Crystal record: Cu4AlGa3O8 (C2/m)

Cu4AlGa3O8 was modelled from CuAlO2 (P63/mmc) by replacing 75% of the Al by Ga in an ordered pattern.

How was it computed?
Structure relaxed by r2SCAN in the program VASP. Relaxed separately: PBEsol (VASP) and the machine-learned potential SevenNet-l3i5.

Computing times, on virtual CPUs of a shared Intel Xeon server
Method | k-points | One run
r2SCAN (VASP) | 8×8×8 | 10 min on 16 CPUs
PBEsol (VASP) | 8×8×8 | 2.8 min on 12 CPUs
SevenNet-l3i5 | n/a | 1.1 s on 1 CPU
One run is the wall time to compute the 16-atom cell from scratch, at fixed geometry with those k-points, plus any analysis of its bands, orbitals and charges, which differs between methods.

What does the calculation predict?
Property | Method and value
Band gap (eV) | r2SCAN gives 1.52, PBEsol gives 1.18
Formation energy (eV/atom) | r2SCAN gives −1.730, PBEsol gives −1.588, SevenNet-l3i5 gives −1.514
Volume per atom (Å³) | r2SCAN gives 10.71, PBEsol gives 10.69, SevenNet-l3i5 gives 11.06
Bulk modulus (GPa) | SevenNet-l3i5 gives 157
Harmonic-mean electron mass (m_e) | r2SCAN gives 0.520, PBEsol gives 0.505

In r2SCAN the gap is nearly direct in this ordered cell; the valence edge is mainly Cu d; the conduction edge is mainly Cu d, O s and Ga s.

What is known of its stability?
At 0 K, SevenNet-l3i5 finds no imaginary vibration in a supercell of 64 atoms. Its r2SCAN energy of mixing from CuAlO2 and CuGaO2 in the P63/mmc structure is +7 meV/atom.

Where are the atoms?
{"space_group": "C2/m (No. 12)", "abc_angstrom": [23.418, 2.939, 5.099], "angles": [90, 102.54, 90], "sites": [["O", "4i", 0.7948, 0, 0.128], ["O", "4i", 0.2947, 0, 0.6278], ["O", "4i", 0.5429, 0, 0.2203], ["O", "4i", 0.0426, 0, 0.699], ["Ga", "4i", 0.2499, 0, 0.2497], ["Ga", "2a", 0, 0, 0], ["Al", "2d", 0, 0.5, 0.5], ["Cu", "4i", 0.1239, 0, 0.7862], ["Cu", "4i", 0.6242, 0, 0.2961]]}